Crystal record: Ca2LaAlO (P4/mmm)

The starting structure is a calculated one from the Alexandria database (agm001652084).

Method
r2SCAN: meta-GGA DFT (our DFT code), gave the structure
PBEsol: plane-wave DFT (our DFT code), relaxed for itself
SevenNet-0: machine-learned potential, relaxed for itself
rMS-RPBEl: meta-GGA DFT (VASP), relaxed for itself

Computing times, on virtual CPUs of a shared AMD EPYC server
Method | k-points | One run
r2SCAN (our DFT code) | 8×8×7 | 30 s on 1 CPU
r2SCAN (GPAW) | 8×8×7 | not given
PBEsol (our DFT code) | 8×8×7 | 20 s on 1 CPU
rMS-RPBEl (VASP) | 8×8×7 | not given
LAK (VASP) | 8×8×7 | not given
HSE06 (our DFT code) | 7×7×6 | 37 s on 2 CPUs
HSEsol (our DFT code) | 7×7×6 | 38 s on 2 CPUs
SevenNet-0 | n/a | under 1 s on 1 CPU
One run is the wall time to compute the 5-atom cell from scratch, at fixed geometry with those k-points, plus any analysis of its bands, orbitals and charges, which differs between methods.

rMS-RPBEl is a regularised meta-GGA “made simple”, meant for molecules on metals. The density of states is a broadened average over interpolated bands, and can be 20% or more from the value at the Fermi level itself.

Structure
Tetragonal, P4/mmm (No. 123), with a = 4.821 Å, c = 5.076 Å
O 1b (0, 0, 1/2)
Al 1c (1/2, 1/2, 0)
Ca 2e (0, 1/2, 1/2)
La 1a (0, 0, 0)

Properties
Property | Method and value
Formation energy (eV/atom) | r2SCAN gives −1.450, PBEsol gives −1.342, SevenNet-0 gives −1.374, rMS-RPBEl gives −1.235
Volume per atom (Å³) | r2SCAN gives 23.60, PBEsol gives 22.88, SevenNet-0 gives 23.45, rMS-RPBEl gives 24.40
Bulk modulus (GPa) | PBEsol gives 61, SevenNet-0 gives 63
Density of states at E_F (states/eV per atom) | r2SCAN gives 0.19, PBEsol gives 0.28, rMS-RPBEl gives 0.21
Shear modulus (GPa) | PBEsol gives 43, SevenNet-0 gives 32
Debye temperature from elasticity (K) | PBEsol gives 392, SevenNet-0 gives 340
Highest phonon at Γ (cm⁻¹) | PBEsol gives 310, SevenNet-0 gives 224

It has no band gap in r2SCAN, and the states at the Fermi level are mainly La d and Ca d. It has none in HSE06 or HSEsol either.

Stability
At 0 K, SevenNet-0 finds it unstable, with imaginary vibration at the zone centre (down to 114i cm⁻¹).